Relaxed structures: TiAu

In TiAu, one Ti atom in 16 was replaced by Co or Pt. All runs used one cell of 32 atoms, in which the atoms and the lattice relaxed.

Co substituting for Ti in TiAu (P4/nmm), 1 in 16, spin-polarized, relaxed in r2SCAN:
{"group": "I4mm", "cell": {"a": 9.406, "c": 12.105}, "sites": [["Au", "2a", 0, 0, 0.057], ["Au", "2a", 0, 0, 0.5518], ["Au", "4b", 0, 0.5, 0.056], ["Au", "8c", 0.2496, 0.2496, 0.5547], ["Au", "8d", 0, 0.2416, 0.6981], ["Au", "8d", 0, 0.2503, 0.1928], ["Co", "2a", 0, 0, 0.8268], ["Ti", "2a", 0, 0, 0.3058], ["Ti", "4b", 0, 0.5, 0.3057], ["Ti", "8c", 0.2479, 0.2479, 0.3053], ["Ti", "8d", 0, 0.2467, 0.9403], ["Ti", "8d", 0, 0.2509, 0.4426]]}

Co substituting for Ti in TiAu (P4/nmm), 1 in 16, spin-polarized, relaxed in PBEsol:
{"group": "I4mm", "cell": {"a": 9.322, "c": 11.988}, "sites": [["Au", "2a", 0, 0, 0.0613], ["Au", "2a", 0, 0, 0.5496], ["Au", "4b", 0, 0.5, 0.0556], ["Au", "8c", 0.2496, 0.2496, 0.5546], ["Au", "8d", 0, 0.238, 0.6983], ["Au", "8d", 0, 0.2511, 0.1919], ["Co", "2a", 0, 0, 0.8436], ["Ti", "2a", 0, 0, 0.306], ["Ti", "4b", 0, 0.5, 0.305], ["Ti", "8c", 0.247, 0.247, 0.3045], ["Ti", "8d", 0, 0.2445, 0.9387], ["Ti", "8d", 0, 0.2519, 0.4415]]}

Co substituting for Ti in TiAu (P4/nmm), 1 in 16, spin-polarized, relaxed in HSE06 (doubtful: the cells may be in different spin or electronic states, so their differences needn't come from the stated change):
{"group": "I4mm", "cell": {"a": 9.356, "c": 12.212}, "sites": [["Au", "2a", 0, 0, 0.0561], ["Au", "2a", 0, 0, 0.553], ["Au", "4b", 0, 0.5, 0.0568], ["Au", "8c", 0.2494, 0.2494, 0.5552], ["Au", "8d", 0, 0.2429, 0.698], ["Au", "8d", 0, 0.2502, 0.1921], ["Co", "2a", 0, 0, 0.8244], ["Ti", "2a", 0, 0, 0.3066], ["Ti", "4b", 0, 0.5, 0.3069], ["Ti", "8c", 0.247, 0.247, 0.3061], ["Ti", "8d", 0, 0.2484, 0.9398], ["Ti", "8d", 0, 0.2503, 0.4419]]}

Co substituting for Ti in TiAu (P4/nmm), 1 in 16, spin-polarized, relaxed in HSE12 (doubtful: the cells may be in different spin or electronic states, so their differences needn't come from the stated change):
{"group": "I4mm", "cell": {"a": 9.347, "c": 12.221}, "sites": [["Au", "2a", 0, 0, 0.0552], ["Au", "2a", 0, 0, 0.5534], ["Au", "4b", 0, 0.5, 0.0569], ["Au", "8c", 0.2494, 0.2494, 0.5554], ["Au", "8d", 0, 0.2433, 0.6981], ["Au", "8d", 0, 0.2501, 0.1918], ["Co", "2a", 0, 0, 0.8232], ["Ti", "2a", 0, 0, 0.3067], ["Ti", "4b", 0, 0.5, 0.3071], ["Ti", "8c", 0.2468, 0.2468, 0.3063], ["Ti", "8d", 0, 0.2491, 0.9399], ["Ti", "8d", 0, 0.2501, 0.4419]]}

Pt substituting for Ti in TiAu (P4/nmm), 1 in 16, relaxed in r2SCAN:
{"group": "I4mm", "cell": {"a": 9.419, "c": 12.145}, "sites": [["Au", "2a", 0, 0, 0.0675], ["Au", "2a", 0, 0, 0.5509], ["Au", "4b", 0, 0.5, 0.0553], ["Au", "8c", 0.2499, 0.2499, 0.0536], ["Au", "8d", 0, 0.2456, 0.6951], ["Au", "8d", 0, 0.2522, 0.1927], ["Pt", "2a", 0, 0, 0.8424], ["Ti", "2a", 0, 0, 0.305], ["Ti", "4b", 0, 0.5, 0.3059], ["Ti", "8c", 0.2472, 0.2472, 0.3036], ["Ti", "8d", 0, 0.2501, 0.9413], ["Ti", "8d", 0, 0.2506, 0.4417]]}

Pt substituting for Ti in TiAu (P4/nmm), 1 in 16, relaxed in PBEsol:
{"group": "I4mm", "cell": {"a": 9.363, "c": 11.992}, "sites": [["Au", "2a", 0, 0, 0.066], ["Au", "2a", 0, 0, 0.5519], ["Au", "4b", 0, 0.5, 0.0559], ["Au", "8c", 0.2499, 0.2499, 0.0543], ["Au", "8d", 0, 0.2464, 0.6945], ["Au", "8d", 0, 0.2516, 0.1926], ["Pt", "2a", 0, 0, 0.8395], ["Ti", "2a", 0, 0, 0.3055], ["Ti", "4b", 0, 0.5, 0.3063], ["Ti", "8c", 0.2474, 0.2474, 0.3043], ["Ti", "8d", 0, 0.25, 0.9408], ["Ti", "8d", 0, 0.2506, 0.4417]]}

Pt substituting for Ti in TiAu (P4/nmm), 1 in 16, relaxed in HSE06:
{"group": "I4mm", "cell": {"a": 9.327, "c": 12.291}, "sites": [["Au", "2a", 0, 0, 0.0659], ["Au", "2a", 0, 0, 0.5511], ["Au", "4b", 0, 0.5, 0.0565], ["Au", "8c", 0.2496, 0.2496, 0.0541], ["Au", "8d", 0, 0.2444, 0.6951], ["Au", "8d", 0, 0.2521, 0.1921], ["Pt", "2a", 0, 0, 0.8434], ["Ti", "2a", 0, 0, 0.3056], ["Ti", "4b", 0, 0.5, 0.3071], ["Ti", "8c", 0.246, 0.246, 0.304], ["Ti", "8d", 0, 0.2503, 0.4407], ["Ti", "8d", 0, 0.2519, 0.9406]]}

Pt substituting for Ti in TiAu (P4/nmm), 1 in 16, relaxed in HSE12:
{"group": "I4mm", "cell": {"a": 9.294, "c": 12.329}, "sites": [["Au", "2a", 0, 0, 0.0655], ["Au", "2a", 0, 0, 0.5512], ["Au", "4b", 0, 0.5, 0.0568], ["Au", "8c", 0.2495, 0.2495, 0.0542], ["Au", "8d", 0, 0.2441, 0.6951], ["Au", "8d", 0, 0.2521, 0.192], ["Pt", "2a", 0, 0, 0.8436], ["Ti", "2a", 0, 0, 0.3059], ["Ti", "4b", 0, 0.5, 0.3074], ["Ti", "8c", 0.2457, 0.2457, 0.3041], ["Ti", "8d", 0, 0.2502, 0.4404], ["Ti", "8d", 0, 0.2525, 0.9405]]}
